Relaxed structures: Lu3NbO7

In Lu3NbO7, a fraction x of the Nb atoms was replaced by Ta. Every composition used one cell of 22 atoms with 2 of these sites, and the atoms and the lattice relaxed.

Lu3TaO7 (Cmcm), unstable to distortion according to a learned potential, relaxed in PBE (VASP):
{"group": "Cmcm", "cell": {"a": 10.384, "b": 7.248, "c": 7.378}, "sites": [["Lu", "4a", 0, 0, 0], ["Lu", "8g", 0.2315, 0.2825, 0.25], ["O", "4c", 0, 0.4127, 0.25], ["O", "8g", 0.1334, 0.0204, 0.25], ["O", "16h", 0.1311, 0.3043, 0.5371], ["Ta", "4b", 0, 0.5, 0]]}
